Computed properties of Li12TeMoN8 (P-4m2)

Li12TeMoN8 was modelled from Li12WMoN8 (P-4m2; itself made from Li6WN4 by substitution) by replacing W by Te.

How was it computed?
The geometry is from PBEsol (VASP, 520 eV cutoff) under symmetry constraints. Single-point runs followed with the hybrid HSE06@PBE (GPAW). Values from the machine-learned potential PET-OMat-S follow a separate relaxation.

Computing times, on virtual CPUs of a shared server
Method | k-points | One run
PBEsol (VASP) | 3×3×4 | not given
r2SCAN (VASP) | 3×3×4 | not given
HSE06@PBE (GPAW) | 2×2×3 | 97 s on 4 CPUs
PET-OMat-S | n/a | under 1 s on 1 CPU
One run is the wall time to compute the 22-atom cell from scratch, at fixed geometry with those k-points, plus any analysis of its bands, orbitals and charges, which differs between methods.

Spin-orbit coupling is left out of the properties listed below, though the crystal holds Te.

Where are the atoms?
The crystal is tetragonal (P-4m2). Its primitive cell in extended XYZ format, in Å:
22
Lattice="0 -6.6846 0 6.6846 0 0 0 0 4.8764" pbc="T T T"
Li 4.794 -4.794 2.438
Li 5.291 -1.393 0
Li 1.393 -5.291 0
Li 1.89 -1.89 2.438
Li 5.291 -5.291 0
Li 4.794 -1.89 2.438
Li 1.89 -4.794 2.438
Li 1.393 -1.393 0
Li 3.342 0 4.504
Li 3.342 0 2.066
Li 0 -3.342 0.373
Li 0 -3.342 2.811
N 3.342 -5.027 0.985
N 3.342 -1.657 0.985
N 1.603 0 3.405
N 5.081 0 3.405
N 1.657 -3.342 3.891
N 0 -5.081 1.472
N 0 -1.603 1.472
N 5.027 -3.342 3.891
Mo 0 0 2.438
Te 3.342 -3.342 0

What is known of its stability?
At 0 K, PET-OMat-S finds no imaginary vibration in a supercell of 44 atoms.

What does the calculation predict?
Band gap (eV): PBEsol gives 2.55, HSE06@PBE gives 3.88
Formation energy (eV/atom): PBEsol gives −0.624, PET-OMat-S gives −0.598
Volume per atom (Å³): PBEsol gives 9.90, PET-OMat-S gives 10.15
Bulk modulus (GPa): PET-OMat-S gives 78

In PBEsol the valence edge is mainly N p.